Crystal record: ZrTiWC (P-6m2)

ZrTiWC was derived from ZrTiMoC (P-6m2; itself made from Ti2AlN by substitution) by replacing Mo by W.

Structure relaxed by PBEsol in the program VASP. Relaxed separately: the machine-learned potential PET-OMat-S.

Computing times, on virtual CPUs of a shared server
Method | k-points | One run
PBEsol (VASP) | 15×15×3 | not given
r2SCAN (GPAW) | 15×15×3 | 6.1 min on 6 CPUs
PET-OMat-S | n/a | under 1 s on 1 CPU
One run is the wall time to compute the 8-atom cell from scratch, at fixed geometry with those k-points, plus any analysis of its bands, orbitals and charges, which differs between methods.

A machine-learned potential finds that this structure, once disturbed, distorts and gains at least 31 meV per atom. The density of states is a broadened average over interpolated bands, and can be 20% or more from the value at the Fermi level itself. The formation energy's elemental references include diamond-cubic C.

Formation energy (eV/atom): PBEsol gives −0.222, PET-OMat-S gives −0.221
Volume per atom (Å³): PBEsol gives 14.56, PET-OMat-S gives 15.00
Density of states at E_F (states/eV per atom): PBEsol gives 0.83

It has no band gap in PBEsol, and the states at the Fermi level are mainly W d, Ti d and Zr d.

At 0 K, PET-OMat-S finds it unstable, with imaginary vibration at the zone centre (down to 36i cm⁻¹).

The crystal is hexagonal (P-6m2). Its primitive cell in extended XYZ format, in Å:
8
Lattice="3.0199 0 0 -1.51 2.6153 0 0 0 14.7494" pbc="T T T"
C 0 0 11.286
C 0 0 3.463
Ti 0 1.744 12.435
Ti 0 1.744 2.315
Zr 1.51 0.872 4.885
Zr 1.51 0.872 9.864
W 0 1.744 7.375
W 1.51 0.872 0